Monoclinic Pb4Hg2Se3Te3 from first principles

Pb4Hg2Se3Te3 was built from Pb4Cd2Se3Te3 (Cm; itself made from PbTe by substitution) by replacing Cd by Hg.

Our DFT code relaxed the cell in PBEsol, with our DFT code's soft PAW datasets, plane waves to 420 eV, Gaussian smearing of 0.02 eV. A copy was also relaxed with the machine-learned potential SevenNet-l3i5.

Computing times, on virtual CPUs of a shared AMD EPYC server
Method | k-points | One run
PBEsol (our DFT code) | 6×6×6 | 2.6 min on 2 CPUs
r2SCAN (GPAW) | 6×6×6 | not given
SevenNet-l3i5 | n/a | under 1 s on 1 CPU
One run is the wall time to compute the 12-atom cell from scratch, at fixed geometry with those k-points, plus any analysis of its bands, orbitals and charges, which differs between methods.

The crystal is monoclinic (Cm). Its primitive cell in fractional coordinates:
a, b, c = 4.39, 7.446, 11.48 Å; α, β, γ = 76.62°, 101.02°, 107.14°
Se 0.0173 0.5231 0.5115
Se 0.3315 0.9909 0.6721
Se 0.6688 0.5192 0.8183
Hg 0.6787 0.7641 0.5933
Hg 0.3133 0.7277 0.8989
Te 0.977 0.9637 0.9904
Te 0.3267 0.4963 0.1572
Te 0.6774 0.0048 0.35
Pb 0.0028 0.7447 0.2608
Pb 0.3566 0.2781 0.4351
Pb 0.9963 0.2503 0.7424
Pb 0.6535 0.2371 0.07

Formation energy (eV/atom): PBEsol gives −0.279, SevenNet-l3i5 gives −0.324
Volume per atom (Å³): PBEsol gives 28.81, SevenNet-l3i5 gives 31.74
Highest TO phonon at Γ (cm⁻¹): PBEsol gives 140, SevenNet-l3i5 gives 151

It has no band gap in PBEsol. r2SCAN in our DFT code has no result, as its relaxation didn't settle in 14 steps. The hybrid HSE06 in our DFT code has no result, as its relaxation didn't settle in 14 steps.

At 0 K, PBEsol finds it unstable against strain.